Ti4VIn3 (I4/mmm)

Ti4VIn3 was built from Ti4VGa3 (I4/mmm) by replacing Ga by In.

The geometry is from r2SCAN (our DFT code, 500 eV cutoff) under symmetry constraints. Single-point runs followed with PBEsol+SOC (VASP). Values from the hybrid HSE06 (our DFT code) and PBEsol (our DFT code) follow a separate relaxation.

Computing times, on virtual CPUs of a shared AMD EPYC server
Method | k-points | One run
r2SCAN (our DFT code) | 9×9×9 | 79 s on 1 CPU
PBEsol (our DFT code) | 9×9×9 | 56 s on 1 CPU
PBEsol+SOC (VASP) | 9×9×9 | not given
MN15-L (VASP) | 9×9×9 | not given
r2SCAN (our DFT code, second run) | 9×9×9 | 44 s on 1 CPU
HSE06 (our DFT code) | 9×9×9 | 38 s on 16 CPUs
One run is the wall time to compute the 8-atom cell from scratch, at fixed geometry with those k-points, plus any analysis of its bands, orbitals and charges, which differs between methods.

HSE06 tends to make a metal's bands too wide and its moments too large, so a GGA is often nearer to measurement. The density of states is a broadened average over interpolated bands, and can be 20% or more from the value at the Fermi level itself.

The crystal is tetragonal (I4/mmm). Its primitive cell in fractional coordinates:
a, b, c = 4.58, 4.58, 7.549 Å; α, β, γ = 107.66°, 72.34°, 90°
Ti 0.6169 0.8831 0.7662
Ti 0.3831 0.1169 0.2338
Ti 0.1169 0.3831 0.7662
Ti 0.8831 0.6169 0.2338
V 0 0 0
In 0.5 0.5 0
In 0.2432 0.7568 0.5136
In 0.7568 0.2432 0.4864

At 0 K, PBEsol finds no imaginary vibration at the zone centre.

Property | r2SCAN | HSE06 | PBEsol | PBEsol+SOC
Formation energy (eV/atom) | −0.178 | −0.150 | −0.148 | n/a
Volume per atom (Å³) | 17.88 | 17.73 | 17.43 | n/a
Bulk modulus (GPa) | 118 | n/a | 120 | n/a
Density of states at E_F (states/eV per atom) | 0.56 | 0.38 | 0.62 | 0.63
Shear modulus (GPa) | 42 | n/a | 42 | n/a
Debye temperature from elasticity (K) | 319 | n/a | 316 | n/a
Highest phonon at Γ (cm⁻¹) | n/a | n/a | 276 | n/a

It has no band gap in r2SCAN, and the states at the Fermi level are mainly Ti d. It has none in HSE06 either. The machine-learned potential MACE-MPA-0 has no result, as it relaxes the parent to another structure.